Relaxed structures: MgGeSe2

In MgGeSe2, every Ge atom was replaced by Sn or Pb. Each began in the structure of MgGeSe2, and the atoms and the lattice relaxed within its symmetry.

MgGeSe2 (P-3m1), relaxed in vdW-DF3-opt2 (Quantum ESPRESSO):
{"group": "P-3m1", "cell": {"a": 3.914, "c": 6.571}, "sites": [["Ge", "1b", 0, 0, 0.5], ["Mg", "1a", 0, 0, 0], ["Se", "2d", "1/3", "2/3", 0.2373]]}

MgGeSe2 (P-3m1), relaxed in SCAN (GPAW):
{"group": "P-3m1", "cell": {"a": 3.923, "c": 6.559}, "sites": [["Ge", "1b", 0, 0, 0.5], ["Mg", "1a", 0, 0, 0], ["Se", "2d", "1/3", "2/3", 0.2382]]}

MgGeSe2 (P-3m1), relaxed in N12-SX (VASP):
{"group": "P-3m1", "cell": {"a": 3.899, "c": 6.524}, "sites": [["Ge", "1b", 0, 0, 0.5], ["Mg", "1a", 0, 0, 0], ["Se", "2d", "1/3", "2/3", 0.2388]]}

MgGeSe2 (P-3m1), relaxed in optB88-vdW (SIESTA):
{"group": "P-3m1", "cell": {"a": 3.982, "c": 6.673}, "sites": [["Ge", "1b", 0, 0, 0.5], ["Mg", "1a", 0, 0, 0], ["Se", "2d", "1/3", "2/3", 0.2346]]}

MgSnSe2 (P-3m1), relaxed in r2SCAN (VASP):
{"group": "P-3m1", "cell": {"a": 4.027, "c": 6.934}, "sites": [["Mg", "1a", 0, 0, 0], ["Se", "2d", "1/3", "2/3", 0.2189], ["Sn", "1b", 0, 0, 0.5]]}

MgSnSe2 (P-3m1), relaxed in vdW-DF3-opt2 (Quantum ESPRESSO):
{"group": "P-3m1", "cell": {"a": 4.019, "c": 6.922}, "sites": [["Mg", "1a", 0, 0, 0], ["Se", "2d", "1/3", "2/3", 0.2181], ["Sn", "1b", 0, 0, 0.5]]}

MgSnSe2 (P-3m1), relaxed in N12-SX (VASP):
{"group": "P-3m1", "cell": {"a": 4.013, "c": 6.892}, "sites": [["Mg", "1a", 0, 0, 0], ["Se", "2d", "1/3", "2/3", 0.2186], ["Sn", "1b", 0, 0, 0.5]]}

MgSnSe2 (P-3m1), relaxed in optB88-vdW (SIESTA):
{"group": "P-3m1", "cell": {"a": 4.081, "c": 7.02}, "sites": [["Mg", "1a", 0, 0, 0], ["Se", "2d", "1/3", "2/3", 0.2166], ["Sn", "1b", 0, 0, 0.5]]}

MgPbSe2 (P-3m1), relaxed in vdW-DF3-opt2 (Quantum ESPRESSO):
{"group": "P-3m1", "cell": {"a": 4.048, "c": 7.011}, "sites": [["Mg", "1a", 0, 0, 0], ["Pb", "1b", 0, 0, 0.5], ["Se", "2d", "1/3", "2/3", 0.2128]]}

MgPbSe2 (P-3m1), relaxed in SCAN (GPAW):
{"group": "P-3m1", "cell": {"a": 4.055, "c": 7.014}, "sites": [["Mg", "1a", 0, 0, 0], ["Pb", "1b", 0, 0, 0.5], ["Se", "2d", "1/3", "2/3", 0.2142]]}

MgPbSe2 (P-3m1), relaxed in N12-SX (VASP):
{"group": "P-3m1", "cell": {"a": 4.051, "c": 6.997}, "sites": [["Mg", "1a", 0, 0, 0], ["Pb", "1b", 0, 0, 0.5], ["Se", "2d", "1/3", "2/3", 0.2126]]}

MgPbSe2 (P-3m1), relaxed in optB88-vdW (SIESTA):
{"group": "P-3m1", "cell": {"a": 4.106, "c": 7.1}, "sites": [["Mg", "1a", 0, 0, 0], ["Pb", "1b", 0, 0, 0.5], ["Se", "2d", "1/3", "2/3", 0.2121]]}

MgSnSe2 (P-3m1), held on the lattice of MgGeSe2, relaxed in r2SCAN (VASP):
{"group": "P-3m1", "cell": {"a": 3.923, "c": 6.574}, "sites": [["Mg", "1a", 0, 0, 0], ["Se", "2d", "1/3", "2/3", 0.2174], ["Sn", "1b", 0, 0, 0.5]]}

MgSnSe2 (P-3m1), held on the lattice of MgGeSe2, relaxed in vdW-DF3-opt2 (Quantum ESPRESSO):
{"group": "P-3m1", "cell": {"a": 3.914, "c": 6.571}, "sites": [["Mg", "1a", 0, 0, 0], ["Se", "2d", "1/3", "2/3", 0.2164], ["Sn", "1b", 0, 0, 0.5]]}

MgSnSe2 (P-3m1), held on the lattice of MgGeSe2, relaxed in N12-SX (VASP):
{"group": "P-3m1", "cell": {"a": 3.899, "c": 6.524}, "sites": [["Mg", "1a", 0, 0, 0], ["Se", "2d", "1/3", "2/3", 0.217], ["Sn", "1b", 0, 0, 0.5]]}

MgSnSe2 (P-3m1), held on the lattice of MgGeSe2, relaxed in optB88-vdW (SIESTA):
{"group": "P-3m1", "cell": {"a": 3.982, "c": 6.673}, "sites": [["Mg", "1a", 0, 0, 0], ["Se", "2d", "1/3", "2/3", 0.2155], ["Sn", "1b", 0, 0, 0.5]]}
